Relaxed structures: NbReSi4

Films of NbReSi4 with (100) faces were cut to different thicknesses. Each has the bulk's composition, and bare surfaces. Indices refer to the conventional cell of the ordered crystal (C2/m). On the tetragonal axes of the simpler crystal in which Nb and Re aren't told apart, (100) is of the type {001}. The in-plane lattice was held at the bulk's, and all atoms relaxed.

The (100) surface of NbReSi4 (C2/m), 4.0 Å film, relaxed in PBE (Quantum ESPRESSO):
6
Lattice="3.2298 0 0 0 6.507 0 0 0 15.635" pbc="T T F"
Si 0 0.15 6.555
Si 0 3.117 6.556
Re 1.615 1.633 7.818
Nb 1.615 4.887 7.818
Si 0 0.15 9.079
Si 0 3.117 9.08

The (100) surface of NbReSi4 (C2/m), 7.9 Å film, relaxed in PBE (Quantum ESPRESSO):
12
Lattice="3.2298 0 0 0 6.507 0 0 0 19.5963" pbc="T T F"
Si 0 0.406 6.441
Si 0 2.905 6.465
Nb 1.615 4.876 7.632
Re 1.615 1.656 8.045
Si 0 3.309 9.146
Si 0 6.486 9.065
Si 1.615 1.667 10.531
Si 1.615 4.844 10.451
Re 0 6.497 11.551
Nb 0 3.277 11.965
Si 1.615 5.248 13.131
Si 1.615 1.24 13.156

The (100) surface of NbReSi4 (C2/m), 11.9 Å film, relaxed in PBE (Quantum ESPRESSO):
18
Lattice="3.2298 0 0 0 6.507 0 0 0 23.5575" pbc="T T F"
Si 0 0.455 6.363
Si 0 2.871 6.415
Nb 1.615 4.909 7.607
Re 1.615 1.63 8.054
Si 0 3.303 9.091
Si 0 6.491 9.087
Si 1.615 4.906 10.412
Si 1.615 1.614 10.508
Re 0 0.013 11.779
Nb 0 3.266 11.779
Si 1.615 4.919 13.049
Si 1.615 1.626 13.145
Si 0 0.042 14.471
Si 0 3.23 14.466
Re 1.615 4.903 15.504
Nb 1.615 1.624 15.95
Si 0 3.662 17.143
Si 0 6.078 17.194

The (100) surface of NbReSi4 (C2/m), 15.8 Å film, relaxed in PBE (Quantum ESPRESSO):
24
Lattice="3.2298 0 0 0 6.507 0 0 0 27.5188" pbc="T T F"
Si 0 0.454 6.357
Si 0 2.859 6.399
Nb 1.615 4.902 7.612
Re 1.615 1.625 8.052
Si 0 3.295 9.083
Si 0 6.483 9.079
Si 1.615 4.894 10.397
Si 1.615 1.608 10.506
Nb 0 3.288 11.778
Re 0 6.491 11.78
Si 1.615 1.611 13.091
Si 1.615 4.897 13.094
Si 0 0.015 14.425
Si 0 3.301 14.428
Nb 1.615 1.624 15.741
Re 1.615 4.928 15.739
Si 0 3.304 17.013
Si 0 0.018 17.122
Si 1.615 1.617 18.436
Si 1.615 4.936 18.44
Re 0 3.288 19.467
Nb 0 0.01 19.907
Si 1.615 2.053 21.12
Si 1.615 4.459 21.162
